Relaxed structures: NaLiS2

Biaxial strain was applied to NaLiS2 in the (0001) plane. Positive strain is tensile. The atoms and the rest of the lattice relaxed, so that the only stress is the imposed one.

NaLiS2 (P3m1), +0.5% biaxial strain in the (0001) plane, relaxed in PBEsol (VASP):
{"group": "P3m1", "cell": {"a": 4.242, "c": 9.822}, "sites": [["Li", "1a", 0, 0, 0.9982], ["Li", "1c", "2/3", "1/3", 0.759], ["Na", "1a", 0, 0, 0.5015], ["Na", "1b", "1/3", "2/3", 0.2389], ["S", "1b", "1/3", "2/3", 0.6538], ["S", "1b", "1/3", "2/3", 0.8718], ["S", "1c", "2/3", "1/3", 0.1277], ["S", "1c", "2/3", "1/3", 0.3491]]}

NaLiS2 (P3m1), +1% biaxial strain in the (0001) plane, relaxed in PBEsol (VASP):
{"group": "P3m1", "cell": {"a": 4.263, "c": 9.807}, "sites": [["Li", "1a", 0, 0, 0.9982], ["Li", "1c", "2/3", "1/3", 0.7589], ["Na", "1a", 0, 0, 0.5014], ["Na", "1b", "1/3", "2/3", 0.2391], ["S", "1b", "1/3", "2/3", 0.6533], ["S", "1b", "1/3", "2/3", 0.8717], ["S", "1c", "2/3", "1/3", 0.1279], ["S", "1c", "2/3", "1/3", 0.3495]]}
